Relaxed structures: HfZrH4

Films of HfZrH4 with (010) faces were cut to different thicknesses. Each has the bulk's composition, and bare surfaces. Indices refer to the conventional cell of the ordered crystal (C2/m). On the tetragonal axes of the simpler crystal in which Zr and Hf aren't told apart, (010) is of the type {100}. The in-plane lattice was held at the bulk's, and all atoms relaxed.

The (010) surface of HfZrH4 (C2/m), 3.5 Å film, relaxed in PBE (GPAW):
12
Lattice="5.6002 -0.0028 0 -1.1751 5.4564 0 0 0 14.7565" pbc="T T F"
H 4.761 0.715 6.328
H -0.336 4.738 6.328
H 3.098 2.059 6.371
H 1.327 3.394 6.371
Zr 2.8 -0.001 6.752
Hf -0.588 2.728 6.811
Hf 0 0 7.945
Zr 2.213 2.727 8.005
H 1.914 0.666 8.386
H 0.252 2.01 8.429
H 4.173 3.444 8.429
H 2.511 4.787 8.386

The (010) surface of HfZrH4 (C2/m), 5.3 Å film, relaxed in PBE (GPAW):
18
Lattice="5.6002 -0.0028 0 -1.1751 5.4564 0 0 0 16.513" pbc="T T F"
H 4.768 0.705 6.491
H 3.096 2.061 6.476
H 1.329 3.393 6.476
H -0.342 4.749 6.491
Zr 2.8 -0.001 6.755
Hf -0.588 2.728 6.78
Hf 0 0 8.257
H 1.856 0.74 8.257
H 0.344 1.968 8.257
Zr 2.213 2.727 8.257
H 4.081 3.486 8.257
H 2.569 4.714 8.257
Hf -0.588 2.728 9.733
Zr 2.8 -0.001 9.758
H 4.768 0.705 10.022
H 3.096 2.061 10.037
H 1.329 3.393 10.037
H -0.342 4.749 10.022

The (010) surface of HfZrH4 (C2/m), 7.0 Å film, relaxed in PBE (GPAW):
24
Lattice="5.6002 -0.0028 0 -1.1751 5.4564 0 0 0 18.2696" pbc="T T F"
H 4.754 0.717 6.449
H 3.109 2.052 6.425
H 1.316 3.401 6.425
H -0.329 4.737 6.449
Zr 2.8 -0.001 6.698
Hf -0.588 2.728 6.766
Hf 0 0 8.15
Zr 2.213 2.727 8.16
H 1.938 0.667 8.314
H 2.487 4.786 8.314
H 0.252 2.033 8.353
H 4.173 3.421 8.353
H 4.76 0.693 9.917
H -0.335 4.761 9.917
H 3.074 2.058 9.955
H 1.351 3.395 9.955
Zr 2.8 -0.001 10.11
Hf -0.588 2.728 10.119
Hf 0 0 11.503
Zr 2.213 2.727 11.572
H 1.904 0.673 11.844
H 0.258 2.009 11.821
H 4.167 3.445 11.821
H 2.521 4.781 11.844
